Crystal record: SrCaS4 (P4/nbm)

SrCaS4 was modelled from SrCaTe4 (P4/nbm) by replacing Te by S.

Method
Structure relaxed by HSE06 in the program VASP. Also run on that structure: G0W0@r2SCAN (VASP). Relaxed separately: r2SCAN (VASP) and the machine-learned potential PET-OMAD-S.

Computing times, on virtual CPUs of a shared Intel Xeon server
Method | k-points | One run
HSE06 (VASP) | 2×2×2 | 6.6 min on 2 CPUs
r2SCAN (VASP) | 5×5×4 | 4.7 min on 1 CPU
TASK (VASP) | 5×5×4 | 23 min on 1 CPU
HSE12s (VASP) | 3×3×2 | 3.4 min on 8 CPUs
G0W0@r2SCAN (VASP) | 3×3×2 | 20 min on 16 CPUs
evGW0@PBEsol (VASP) | 3×3×2 | 18 min on 16 CPUs
G0W0+BSE (VASP) | 5×5×4 | 20 min on 16 CPUs
PET-OMAD-S | n/a | under 1 s on 1 CPU
One run is the wall time to compute the 12-atom cell from scratch, at fixed geometry with those k-points, plus any analysis of its bands, orbitals and charges, which differs between methods. Semilocal runs correct the energies, forces and stresses of HSE06 (VASP) for a coarse k-mesh, and a single run's time leaves them out. The time of a method with +BSE in its name includes its semilocal bands and screening, but not the run whose gap it borrows.

The G0W0@r2SCAN k-mesh misses a band edge, which was reached by a step of 0.12 eV along the r2SCAN bands. The formation energy's elemental references include the S8 molecule. Optical values are for the mean permittivity over polarisations, from direct transitions, broadened by 0.1 eV or more, and lack excitons, local fields and phonons. They have a k-mesh of their own (8×8×6), which can leave them a few per cent off. For G0W0@r2SCAN they come from the transitions of r2SCAN, all moved by the difference between the direct gaps, which can jump by a few tenths of an eV where that gap changes its k-point or its bands. For HSE06 they come from its own bands, often on a coarser mesh. The onset of absorption is not the band gap. In tests on known crystals, it was typically 23% too low in PBEsol and 8% too low in r2SCAN, but 9% too high with the hybrid HSE06. In tests on transparent crystals, the index at 589 nm was typically 11% too high in PBEsol and 6% too high in r2SCAN, and 3 or 4% off with the hybrid HSE06. The HSE06 k-mesh is coarse, which can put its gap about 0.1 eV off.

Structure
Tetragonal, P4/nbm (No. 125, origin choice 1), with a = 6.002 Å, c = 7.467 Å
Ca 2b (0, 0, 1/2)
Sr 2a (0, 0, 0)
S 8m (0.123, 0.377, 0.262)

Sr has 8 S at 3.08 Å; Ca has 8 S at 2.97 Å.

Properties
Property | Method and value
Band gap (eV) | HSE06 gives 2.31, G0W0@r2SCAN gives 2.98, r2SCAN gives 1.60
Formation energy (eV/atom) | HSE06 gives −1.483, r2SCAN gives −1.607, PET-OMAD-S gives −1.459
Volume per atom (Å³) | HSE06 gives 22.41, r2SCAN gives 22.49, PET-OMAD-S gives 21.52
Onset of strong absorption (10 per μm), in eV | HSE06 gives 4.02, G0W0@r2SCAN gives 4.37, r2SCAN gives 3.27
Reflectance at 589 nm (%) | HSE06 gives 16.0, G0W0@r2SCAN gives 15.4, r2SCAN gives 18.6
Refractive index at 589 nm | HSE06 gives 2.33, G0W0@r2SCAN gives 2.29, r2SCAN gives 2.52

In HSE06 the gap is indirect; the valence edge is mainly S p. The self-consistent evGW0@PBEsol in the program VASP gives a band gap of 2.82 eV. Excitons were added by the Bethe-Salpeter equation (G0W0+BSE, in VASP), on r2SCAN bands moved rigidly to the gap of G0W0@r2SCAN. The equation's k-mesh and limited bands can put its refractive index 5% off, or 10% near the absorption edge. Too narrow a borrowed gap puts the excitons too low by as much, and an index too high. In G0W0+BSE, the mean refractive index at 589 nm is 2.36.

Stability
At 0 K, PBEsol in the program GPAW finds no imaginary vibration at the zone centre.